Relaxed structures: Sr2RhZn

The crystal structure of Sr2RhZn was changed from R3m to Amm2 or P21/m. The composition was held, and the atoms and the lattice relaxed within each structure's symmetry.

Sr2RhZn (R3m), relaxed in PBEsol (VASP):
{"group": "R3m", "cell": {"a": 4.317, "c": 23.279}, "sites": [["Rh", "3a", 0, 0, 0.5815], ["Sr", "3a", 0, 0, 0.83], ["Sr", "3a", 0, 0, 0.999], ["Zn", "3a", 0, 0, 0.2478]]}

Sr2RhZn (Amm2), relaxed in PBEsol (VASP):
{"group": "Amm2", "cell": {"a": 4.328, "b": 4.443, "c": 11.31}, "sites": [["Rh", "2a", 0, 0, 0.3075], ["Sr", "2a", 0, 0, 0.0003], ["Sr", "2b", 0.5, 0, 0.7197], ["Zn", "2b", 0.5, 0, 0.4166]]}

Sr2RhZn (P21/m), relaxed in PBEsol (VASP):
{"group": "P2_1/m", "cell": {"a": 6.193, "b": 4.277, "c": 8.729, "beta": 110.05}, "sites": [["Rh", "2e", 0.1745, 0.75, 0.7751], ["Sr", "2e", 0.1938, 0.75, 0.4203], ["Sr", "2e", 0.2763, 0.25, 0.0607], ["Zn", "2e", 0.3453, 0.25, 0.7202]]}
